Computed properties of Sn2SiGeTe8 (Imm2)

This crystal was built from SnGeO4 (I41md; itself made from SnO2 by substitution) by replacing 50% of the Ge by Si in an ordered pattern, then replacing O by Te.

VASP relaxed the cell in PBEsol, with PBE PAW potentials (Si, Ge_d, Sn_d, Te), a 520 eV cutoff, Gaussian smearing of 0.1 eV. That geometry also served for SCAN (VASP).

Computing times, on virtual CPUs of a shared server
Method | k-points | One run
PBEsol (VASP) | 5×5×5 | 2.7 min on 4 CPUs
SCAN (VASP) | 5×5×5 | 13 min on 2 CPUs
One run is the wall time to compute the 12-atom cell from scratch, at fixed geometry with those k-points, plus any analysis of its bands, orbitals and charges, which differs between methods.

An atom moved by 1.3 Å as the cell relaxed, so its bonds may not be those that it was built with. A machine-learned potential finds that this structure, once disturbed, distorts and gains at least 125 meV per atom. The density of states is a broadened average over interpolated bands, and can be 20% or more from the value at the Fermi level itself.

The crystal is orthorhombic (Imm2). Its primitive cell in extended XYZ format, in Å:
12
Lattice="4.826 4.7662 4.0649 -4.826 -4.7662 4.0649 4.826 -4.7662 -4.0649" pbc="T T T"
Te 0 -7.259 1.362
Te 0 -2.273 1.362
Te 2.78 0 4.63
Te 2.046 -4.766 0.565
Te 4.826 -2.086 1.587
Te 0 -2.681 5.652
Te 2.022 0 0.492
Te 7.63 0 0.492
Si 4.826 0 3.051
Ge 0 0 6.714
Sn 0 0 3.372
Sn 0 -4.766 3.24

Property | PBEsol | SCAN
Formation energy (eV/atom) | 0.096 | n/a
Volume per atom (Å³) | 31.17 | n/a
Density of states within 0.4 eV of E_F (states/eV per atom) | 0.55 | 0.50

It has no band gap in PBEsol, and the states at the Fermi level are mainly Te p. The machine-learned potential MACE-MPA-0 has no result, as its cell changes shape by over a third as it relaxes.

In PBEsol it is unstable against its elements.